CdMnTe2 (Pmm2)

This crystal was derived from CdZnTe2 (Pmm2; itself made from CdTe by substitution) by replacing Zn by Mn.

How was it computed?
Structure relaxed by r2SCAN in our DFT code. Relaxed separately: the hybrid HSE06 (our DFT code) and PBEsol (our DFT code).

Computing times, on virtual CPUs of a shared AMD EPYC server
Method | k-points | One run
r2SCAN (our DFT code) | 7×7×2 | 2.2 min on 4 CPUs
PBEsol (our DFT code) | 7×7×2 | 2.5 min on 2 CPUs
TASK (VASP) | 7×7×2 | not given
r2SCAN+rVV10 (our DFT code) | 7×7×2 | 76 s on 4 CPUs
HISS (our DFT code) | 4×4×1 | 1.7 min on 4 CPUs
HSE06 (our DFT code) | 4×4×1 | 91 s on 4 CPUs
PBEsol+DMFT (w2dynamics) | 8×8×2 | not given
One run is the wall time to compute the 12-atom cell from scratch, at fixed geometry with those k-points, plus any analysis of its bands, orbitals and charges, which differs between methods. Semilocal runs correct the energies, forces and stresses of HISS (our DFT code) and HSE06 (our DFT code) for a coarse k-mesh, and a single run's time leaves them out. DMFT's k-points and times are for primitive cells, which can have fewer atoms, and one run covers its bands and all the iterations of its loop.

Spin-orbit coupling is left out of the properties listed below, though the crystal holds Te. The formation energy's elemental references include antiferromagnetic fcc Mn. The HSE06 k-mesh is coarse, which can put its gap about 0.05 eV off. Bulk CdMnTe2 was computed with parallel spins. At its relaxed geometry under PBEsol, the lower of two antiparallel starts ends about 145 meV per magnetic atom lower, so the moment, gap and stability given are not the ground state's.

Where are the atoms?
The crystal is orthorhombic (Pmm2). Its primitive cell in fractional coordinates:
a, b, c = 4.576, 4.576, 19.289 Å; α, β, γ = 90°, 90°, 90°
Mn 0 0 0.3354
Mn 0 0 0.6683
Mn 0.5 0.5 0.8295
Cd 0 0 0.9962
Cd 0.5 0.5 0.169
Cd 0.5 0.5 0.5017
Te 0.5 0 0.2562
Te 0 0.5 0.4146
Te 0.5 0 0.5888
Te 0 0.5 0.7489
Te 0.5 0 0.909
Te 0 0.5 0.0826

What does the calculation predict?
Property | Method and value
Band gap (eV) | r2SCAN gives 1.05, HSE06 gives 1.59, PBEsol gives 0.03
Formation energy (eV/atom) | r2SCAN gives −0.567, HSE06 gives −0.660, PBEsol gives −0.124
Spin moment per atom (μB) | r2SCAN gives 1.25, HSE06 gives 1.25, PBEsol gives 1.25
Volume per atom (Å³) | r2SCAN gives 33.66, HSE06 gives 34.07, PBEsol gives 32.19

In r2SCAN the conduction edge is mainly Mn d. Dynamical mean-field theory (PBEsol+DMFT in w2dynamics; U = 6 eV and J = 0.76 eV on Mn d; a static U of 2 eV on Te p) describes the paramagnet at 600 K. Such results depend on U and J, and a gap is typically 0.6 eV off. The paramagnet is an insulator, whose gap is set by a wide band with few states. It has a gap of about 1.4 eV and unscreened d moments of up to 4.8 μB.

What has been measured?
The measured band gap is 2.1 eV at 293 K (Caraman et al., 2006; one of 2 reports; on samples of about this composition whose sites are disordered), while HSE06 gives 1.59 eV.

What is known of its stability?
At 0 K, r2SCAN finds no imaginary vibration at the zone centre.